Ni4ZnCdO8 (I-4)

This crystal was built from Cu2ZnO4 (I41/a) by replacing Cu by Ni, then replacing 50% of the Zn by Cd in an ordered pattern.

How was it computed?
Our DFT code relaxed the cell in PBEsol, with our DFT code's soft PAW datasets, plane waves to 420 eV, Gaussian smearing of 0.1 eV. That geometry also served for PBEsol+U (VASP; U = 6.2 eV on Ni d, U = 5 eV on Zn d). A copy was also relaxed with the machine-learned potential PET-OMat-S.

Computing times, on virtual CPUs of a shared Intel Xeon (Granite Rapids) server
Method | k-points | One run
PBEsol (our DFT code) | 8×8×8 | 2.8 min on 6 CPUs
PBEsol+U (VASP) | 8×8×8 | not given
r2SCAN (our DFT code) | 8×8×8 | 4.2 min on 4 CPUs
HSE06 (our DFT code) | 5×5×5 | 2.4 min on 12 CPUs
PET-OMat-S | n/a | under 1 s on 1 CPU
One run is the wall time to compute the 14-atom cell from scratch, at fixed geometry with those k-points, plus any analysis of its bands, orbitals and charges, which differs between methods.

Bulk Ni4ZnCdO8 was computed with parallel spins. At its relaxed geometry under PBEsol, the lower of two antiparallel starts ends within 15 meV per magnetic atom, so the true order is left open.

Where are the atoms?
data_Ni4ZnCdO8
_symmetry_space_group_name_H-M 'I-4'
_symmetry_Int_Tables_number 82
_cell_length_a 5.937
_cell_length_b 5.937
_cell_length_c 8.132
_cell_angle_alpha 90
_cell_angle_beta 90
_cell_angle_gamma 90
loop_
_atom_site_label
_atom_site_fract_x
_atom_site_fract_y
_atom_site_fract_z
O1 0.0193 0.2757 0.36
O2 0.2103 0.0241 0.1037
Ni1 0.0041 0.75 0.1256
Cd1 0.5 0 0.25
Zn1 0 0 0.5

What does the calculation predict?
Method | Band gap (eV) | Formation energy (eV/atom) | Spin moment per atom (μB) | Volume per atom (Å³)
PBEsol | 0.00 | −0.948 | 0.28 | 10.24
PBEsol+U | 0.23 | n/a | 0.29 | n/a
PET-OMat-S | n/a | n/a | n/a | 10.85

It has no band gap in PBEsol, and the states at the Fermi level are mainly Ni d and O p.

What is known of its stability?
At 0 K, PET-OMat-S finds no imaginary vibration at the zone centre. Its PBEsol energy of mixing from Ni2ZnO4 and Ni2CdO4 in the I41/a structure is +13 meV/atom.